Relaxed structures: TaMoSe4

A uniaxial stress strained a sheet of TaMoSe4 in its plane, at right angles to a shortest lattice vector. Positive strain is tensile. The atoms and the rest of the lattice relaxed, so that the only stress is the imposed one.

A sheet of TaMoSe4, -3% uniaxial strain in its plane, at right angles to a shortest lattice vector, relaxed in PBE:
6
Lattice="5.7308 0 0 0 3.4325 0 0 0 16.3662" pbc="T T F"
Se 3.822 0 6.496
Se 0.999 1.716 6.512
Mo 1.917 0 8.184
Ta 4.768 1.716 8.184
Se 3.822 0 9.871
Se 0.999 1.716 9.855

A sheet of TaMoSe4, -1.5% uniaxial strain in its plane, at right angles to a shortest lattice vector, relaxed in PBE:
6
Lattice="5.8194 0 0 0 3.4171 0 0 0 16.3662" pbc="T T F"
Se 3.877 0 6.504
Se 1.011 1.709 6.518
Mo 1.95 0 8.184
Ta 4.851 1.709 8.184
Se 1.011 1.709 9.849
Se 3.877 0 9.863

A sheet of TaMoSe4, +1.5% uniaxial strain in its plane, at right angles to a shortest lattice vector, relaxed in PBE:
6
Lattice="5.9967 0 0 0 3.3935 0 0 0 16.3662" pbc="T T F"
Se 3.991 0 6.514
Se 1.036 1.697 6.538
Mo 2.025 0 8.184
Ta 5.005 1.697 8.184
Se 1.036 1.697 9.83
Se 3.991 0 9.853

A sheet of TaMoSe4, +3% uniaxial strain in its plane, at right angles to a shortest lattice vector, relaxed in PBE:
6
Lattice="6.0853 0 0 0 3.3832 0 0 0 16.3662" pbc="T T F"
Se 4.047 0 6.52
Se 1.049 1.692 6.546
Mo 2.06 0 8.184
Ta 5.083 1.692 8.184
Se 4.047 0 9.847
Se 1.049 1.692 9.821

A sheet of TaMoSe4, +3% uniaxial strain in its plane, at right angles to a shortest lattice vector, relaxed in r2SCAN:
6
Lattice="6.0832 0 0 0 3.384 0 0 0 16.3662" pbc="T T F"
Se 4.05 0 6.535
Se 1.046 1.692 6.568
Mo 2.065 0 8.184
Ta 5.073 1.692 8.184
Se 4.05 0 9.832
Se 1.046 1.692 9.799

A sheet of TaMoSe4, +3% uniaxial strain in its plane, at right angles to a shortest lattice vector, other dimensions held, relaxed in PBE:
6
Lattice="6.0853 0 0 0 3.4043 0 0 0 16.3662" pbc="T T F"
Se 4.048 0 6.524
Se 1.05 1.702 6.55
Mo 2.06 0 8.184
Ta 5.081 1.702 8.184
Se 4.048 0 9.843
Se 1.05 1.702 9.817
